V4Fe4BiAs3 (P-43m)

V4Fe4BiAs3 was built from VFeSb (F-43m) by replacing Sb by Bi, then replacing Bi by As, then replacing 25% of the As by Bi in an ordered pattern.

Method
r2SCAN: meta-GGA DFT (our DFT code), gave the structure
PBEsol: plane-wave DFT (our DFT code), relaxed for itself
SevenNet-l3i5: machine-learned potential, relaxed for itself

Computing times, on virtual CPUs of a shared Intel Xeon (Granite Rapids) server
Method | k-points | One run
r2SCAN (our DFT code) | 4×4×4 | 84 s on 1 CPU
r2SCAN (VASP) | 4×4×4 | not given
PBEsol (our DFT code) | 4×4×4 | 38 s on 1 CPU
SevenNet-l3i5 | n/a | 1 s on 1 CPU
One run is the wall time to compute the 12-atom cell from scratch, at fixed geometry with those k-points, plus any analysis of its bands, orbitals and charges, which differs between methods.

The properties listed below are for a state with no moment on Fe. Spin-orbit coupling is left out of the properties listed below, though the crystal holds Bi.

Structure
data_V4Fe4BiAs3
_symmetry_space_group_name_H-M 'P-43m'
_symmetry_Int_Tables_number 215
_cell_length_a 5.574
_cell_length_b 5.574
_cell_length_c 5.574
_cell_angle_alpha 90
_cell_angle_beta 90
_cell_angle_gamma 90
loop_
_atom_site_label
_atom_site_fract_x
_atom_site_fract_y
_atom_site_fract_z
V1 0 0 0
V2 0 0.5 0.5
Fe1 0.2417 0.2417 0.7583
Bi1 0.5 0.5 0.5
As1 0 0 0.5

Properties
Property | r2SCAN | PBEsol | SevenNet-l3i5
Band gap (eV) | 0.53 | 0.21 | n/a
Formation energy (eV/atom) | −0.154 | −0.306 | −0.207
Volume per atom (Å³) | 14.43 | 14.22 | 15.05
Bulk modulus (GPa) | n/a | 192 | 150
Harmonic-mean electron mass (m_e) | 0.607 | n/a | n/a

In r2SCAN the gap is indirect; the valence edge is mainly Fe d; the conduction edge is mainly V d. The hybrid HSEsol in the program VASP has no result, as it failed a test of convergence.

Stability
At 0 K, r2SCAN finds no imaginary vibration at the zone centre. Its r2SCAN energy of mixing from VFeAs and VFeBi in the F-43m structure is +56 meV/atom.